Relaxed structures: Ga2Al3O8

In Ga2Al3O8, a fraction x of the Ga atoms was replaced by In. Every composition used one cell of 13 atoms with 2 of these sites, and the atoms and the lattice relaxed.

InGaAl3O8 (Cm), relaxed in PBEsol (VASP):
{"group": "Cm", "cell": {"a": 10.235, "b": 5.785, "c": 4.954, "beta": 113.16}, "sites": [["Al", "2a", 0.0033, 0, 0.0038], ["Al", "4b", 0.0001, 0.2579, 0.4994], ["Ga", "2a", 0.1885, 0.5, 0.1616], ["In", "2a", 0.3111, 0, 0.8307], ["O", "2a", 0.1012, 0, 0.7405], ["O", "2a", 0.1086, 0.5, 0.7489], ["O", "2a", 0.388, 0.5, 0.2414], ["O", "2a", 0.3905, 0, 0.2845], ["O", "4b", 0.1085, 0.2386, 0.2646], ["O", "4b", 0.3958, 0.2833, 0.7303]]}

In2Al3O8 (C2/m), relaxed in PBEsol (VASP):
{"group": "C2/m", "cell": {"a": 10.372, "b": 5.784, "c": 4.895, "beta": 110.62}, "sites": [["Al", "2a", 0, 0, 0], ["Al", "4h", 0, 0.2582, 0.5], ["In", "4i", 0.2225, 0.5, 0.165], ["O", "4i", 0.1007, 0, 0.4107], ["O", "4i", 0.1044, 0.5, 0.4339], ["O", "8j", 0.1107, 0.2234, 0.8991]]}
